Computed properties of Cu2HgSiTe4 (Aem2)

This crystal was modelled from Cu2HgSiTe4 (I-42m) by rearranging the Cu and Hg atoms into a pattern of space group Aem2.

Method
We optimised the atoms and lattice with plane-wave r2SCAN in VASP, keeping the symmetry. We then ran the hybrid PBE0 (VASP) on the result. For comparison we relaxed it with PBEsol (VASP).

Computing times, on virtual CPUs of a shared Intel Xeon server
Method | k-points | One run
r2SCAN (VASP) | 4×4×3 | not given
r2SCAN (GPAW) | 4×4×3 | 5.5 min on 8 CPUs
PBEsol (VASP) | 4×4×3 | not given
r2SCAN+D3(BJ) (VASP) | 4×4×3 | not given
PBE0 (VASP) | 2×2×2 | not given
One run is the wall time to compute the 16-atom cell from scratch, at fixed geometry with those k-points, plus any analysis of its bands, orbitals and charges, which differs between methods.

Spin-orbit coupling is left out of the properties listed below, though the crystal holds Hg and Te.

Structure
{"space_group": "Aem2 (No. 39)", "abc_angstrom": [8.636, 8.564, 12.156], "angles": [90, 90, 90], "sites": [["Si", "4c", 0.2395, 0.25, 0.2508], ["Cu", "4a", 0, 0, 0.4937], ["Hg", "4b", 0.5, 0, 0.0098], ["Te", "4c", 0.0058, 0.25, 0.3795], ["Te", "4c", 0.4993, 0.25, 0.3543], ["Te", "8d", 0.2264, 0.0028, 0.1312], ["Cu", "4c", 0.2345, 0.25, 0.7497]]}

Si has 4 Te at 2.55 to 2.57 Å; Cu has 4 Te at 2.55 to 2.63 Å; Hg has 4 Te at 2.79 to 2.86 Å.

Properties
Property | r2SCAN | PBE0 | PBEsol
Band gap (eV) | 0.36 | 1.56 | 0.05
Formation energy (eV/atom) | −0.129 | n/a | −0.062
Volume per atom (Å³) | 28.10 | n/a | 27.43
Harmonic-mean electron mass (m_e) | 0.062 | n/a | n/a
Harmonic-mean hole mass (m_e) | 0.15 | n/a | n/a

In r2SCAN the gap is direct in this ordered cell; the valence edge is mainly Te p and Cu d.

Stability
At 0 K, local-orbital LDA in the program CP2K finds no imaginary vibration at the zone centre. In r2SCAN another ordering, of space group Fmm2, lies 24 meV/atom lower.